Relaxed structures: FeCl3

In a sheet of FeCl3, every Fe atom was replaced by V, Cr or Y. Each began in the structure of FeCl3, and the atoms and the in-plane lattice relaxed within its symmetry.

A sheet of FeCl3, spin-polarized, relaxed in PBE (Quantum ESPRESSO):
8
Lattice="3.1093 -5.3855 0 3.1093 5.3855 0 0 0 15.7376" pbc="T T F"
Cl 1.962 -3.399 6.506
Cl 2.294 0 6.506
Cl 1.962 3.399 6.506
Fe 3.109 -1.795 7.869
Fe 3.109 1.795 7.869
Cl 1.147 -1.987 9.231
Cl 3.925 0 9.231
Cl 1.147 1.987 9.231

A sheet of VCl3, spin-polarized, not the ground state, relaxed in r2SCAN (VASP):
8
Lattice="3.0259 -5.241 0 3.0259 5.241 0 0 0 15.7178" pbc="T T F"
Cl 1.946 -3.371 6.495
Cl 2.159 0 6.495
Cl 1.946 3.371 6.495
V 3.026 -1.747 7.859
V 3.026 1.747 7.859
Cl 1.08 -1.87 9.222
Cl 3.892 0 9.222
Cl 1.08 1.87 9.222

A sheet of VCl3, spin-polarized, not the ground state, relaxed in LDA+U (VASP):
8
Lattice="2.9443 -5.0996 0 2.9443 5.0996 0 0 0 15.7178" pbc="T T F"
Cl 1.922 -3.328 6.497
Cl 2.045 0 6.497
Cl 1.922 3.329 6.497
V 2.944 -1.7 7.859
V 2.944 1.7 7.859
Cl 1.023 -1.771 9.221
Cl 3.843 0 9.221
Cl 1.022 1.771 9.221

A sheet of CrCl3, spin-polarized, relaxed in r2SCAN (VASP):
8
Lattice="2.9916 -5.1815 0 2.9916 5.1815 0 0 0 15.7417" pbc="T T F"
Cl 1.926 -3.336 6.531
Cl 2.131 0 6.531
Cl 1.926 3.336 6.531
Cr 2.992 -1.727 7.871
Cr 2.992 1.727 7.871
Cl 1.065 -1.845 9.21
Cl 3.852 0 9.21
Cl 1.065 1.845 9.21

A sheet of CrCl3, spin-polarized, relaxed in LDA+U (VASP):
8
Lattice="2.9297 -5.0744 0 2.9297 5.0744 0 0 0 15.7417" pbc="T T F"
Cl 1.903 -3.295 6.533
Cl 2.054 0 6.533
Cl 1.903 3.295 6.533
Cr 2.93 -1.691 7.871
Cr 2.93 1.691 7.871
Cl 1.027 -1.779 9.209
Cl 3.805 0 9.209
Cl 1.027 1.779 9.209

A sheet of YCl3, relaxed in r2SCAN (VASP):
8
Lattice="3.4504 -5.9763 0 3.4504 5.9763 0 0 0 16.0138" pbc="T T F"
Cl 2.181 -3.778 6.522
Cl 2.538 0 6.522
Cl 2.181 3.778 6.522
Y 3.45 -1.992 8.007
Y 3.45 1.992 8.007
Cl 1.269 -2.198 9.492
Cl 4.362 0 9.492
Cl 1.269 2.198 9.492

A sheet of YCl3, relaxed in LDA+U (VASP):
8
Lattice="3.3584 -5.8169 0 3.3584 5.8169 0 0 0 16.0138" pbc="T T F"
Cl 2.141 -3.708 6.538
Cl 2.436 0 6.538
Cl 2.141 3.708 6.538
Y 3.358 -1.939 8.007
Y 3.358 1.939 8.007
Cl 1.218 -2.109 9.476
Cl 4.281 0 9.476
Cl 1.218 2.109 9.476
